Computed properties of Au6InSn3 (Cmc21)

The starting structure is a calculated one from the Alexandria database (agm006036029).

Our DFT code relaxed the cell in PBEsol, with our DFT code's soft PAW datasets, plane waves to 420 eV, Gaussian smearing of 0.1 eV. That geometry also served for the hybrid HSE06 (our DFT code). A copy was also relaxed with the machine-learned potential PET-OMat-S.

Computing times, on virtual CPUs of a shared AMD EPYC server
Method | k-points | One run
PBEsol (our DFT code) | 5×5×4 | 1.9 min on 2 CPUs
r2SCAN (our DFT code) | 5×5×4 | 64 s on 2 CPUs
r2SCAN (GPAW) | 5×5×4 | not given
HSE06 (our DFT code) | 5×5×4 | 4.6 min on 16 CPUs
PET-OMat-S | n/a | under 1 s on 1 CPU
One run is the wall time to compute the 20-atom cell from scratch, at fixed geometry with those k-points, plus any analysis of its bands, orbitals and charges, which differs between methods.

HSE06 tends to make a metal's bands too wide and its moments too large, so a GGA is often nearer to measurement. The density of states is a broadened average over interpolated bands, and can be 20% or more from the value at the Fermi level itself. The k-mesh alone can make changes of about 3% in the density of states, so its trend here is hardly resolved.

The crystal is orthorhombic (Cmc21). Its primitive cell in extended XYZ format, in Å:
20
Lattice="4.7918 -5.0656 0 4.7918 5.0656 0 0 0 8.4865" pbc="T T T"
In 4.792 -2.627 5.755
In 4.792 2.627 1.512
Sn 4.792 -0.375 3.026
Sn 4.792 0.375 7.27
Sn 1.582 1.255 2.681
Sn 8.002 -1.255 6.924
Sn 8.002 1.255 2.681
Sn 1.582 -1.255 6.924
Au 4.792 -4.889 0.378
Au 4.792 4.889 4.621
Au 4.792 -2.094 8.444
Au 4.792 2.094 4.201
Au 7.038 -1.574 4.2
Au 2.546 1.574 8.443
Au 2.546 -1.574 4.2
Au 7.038 1.574 8.443
Au 6.984 -0.966 1.33
Au 2.6 0.966 5.573
Au 2.6 -0.966 1.33
Au 6.984 0.966 5.573

Property | PBEsol | HSE06 | PET-OMat-S
Formation energy (eV/atom) | −0.112 | n/a | −0.122
Volume per atom (Å³) | 20.60 | n/a | 21.91
Bulk modulus (GPa) | 95 | n/a | 70
Density of states within 0.4 eV of E_F (states/eV per atom) | 0.36 | 0.30 | n/a

It has no band gap in PBEsol. It has none in HSE06 either.

At 0 K, PBEsol finds no imaginary vibration at the zone centre, though r2SCAN in our DFT code finds a vibration that is very soft or unstable.